Relaxed structures: Zr2GeSiO8

In Zr2GeSiO8, every Ge atom was replaced by Ti, Hf or Pb. Each began in the structure of Zr2GeSiO8, and the atoms and the lattice relaxed within its symmetry.

Zr2TiSiO8 (I-4), relaxed in PBE (GPAW):
{"group": "I-4", "cell": {"a": 4.89, "c": 10.552}, "sites": [["O", "8g", 0.1734, 0.2121, 0.6672], ["O", "8g", 0.1756, 0.7617, 0.0805], ["Si", "2a", 0, 0, 0], ["Ti", "2d", 0, 0.5, 0.75], ["Zr", "2b", 0, 0, 0.5], ["Zr", "2c", 0, 0.5, 0.25]]}

Zr2PbSiO8 (I-4), held on the lattice of Zr2GeSiO8, relaxed in PBE (GPAW):
{"group": "I-4", "cell": {"a": 4.846, "c": 10.647}, "sites": [["O", "8g", 0.1867, 0.8054, 0.3421], ["O", "8g", 0.1963, 0.7846, 0.0827], ["Pb", "2d", 0, 0.5, 0.75], ["Si", "2a", 0, 0, 0], ["Zr", "2b", 0, 0, 0.5], ["Zr", "2c", 0, 0.5, 0.25]]}
